NaLi5As2 (P3m1)

NaLi5As2 was derived from Na3Sb (P63/mmc) by replacing 83.3% of the Na by Li in an ordered pattern, then replacing Sb by As.

How was it computed?
The geometry is from PBEsol (GPAW, 550 eV cutoff) under symmetry constraints. Single-point runs followed with G0W0@PBE (VASP) and the hybrid HSE06 (VASP). Values from the machine-learned potential PET-OMat-S+D3(BJ) follow a separate relaxation.

Computing times, on virtual CPUs of a shared Intel Xeon server
Method | k-points | One run
PBEsol (GPAW) | 7×7×3 | 43 s on 2 CPUs
HSE06 (VASP) | 4×4×2 | not given
G0W0@PBE (VASP) | 3×3×2 | not given
PET-OMat-S+D3(BJ) | n/a | under 1 s on 1 CPU
One run is the wall time to compute the 8-atom cell from scratch, at fixed geometry with those k-points, plus any analysis of its bands, orbitals and charges, which differs between methods.

The G0W0@PBE gap is rough, as its k-mesh is coarse.

Where are the atoms?
The crystal is trigonal (P3m1). Its primitive cell in extended XYZ format, in Å:
8
Lattice="4.4299 0 0 -2.215 3.8364 0 0 0 8.2225" pbc="T T T"
Li 0 2.558 7.567
Li 0 0 1.77
Li 0 0 6.331
Li 0 2.558 4.945
Li 2.215 1.279 0.666
Na 2.215 1.279 3.417
As 2.215 1.279 6.272
As 0 2.558 1.922

What is known of its stability?
At 0 K, PBEsol finds no imaginary vibration at the zone centre.

What does the calculation predict?
Band gap (eV): PBEsol gives 0.77, G0W0@PBE gives 1.48, HSE06 gives 1.42
Formation energy (eV/atom): PBEsol gives −0.631, PET-OMat-S+D3(BJ) gives −0.690
Volume per atom (Å³): PBEsol gives 17.47, PET-OMat-S+D3(BJ) gives 16.29
Bulk modulus (GPa): PBEsol gives 33, PET-OMat-S+D3(BJ) gives 37
Harmonic-mean electron mass (m_e): PBEsol gives 0.328
Shear modulus (GPa): PBEsol gives 25, PET-OMat-S+D3(BJ) gives 31

In PBEsol the gap is indirect; the valence edge is mainly As p; the conduction edge is mainly Li p.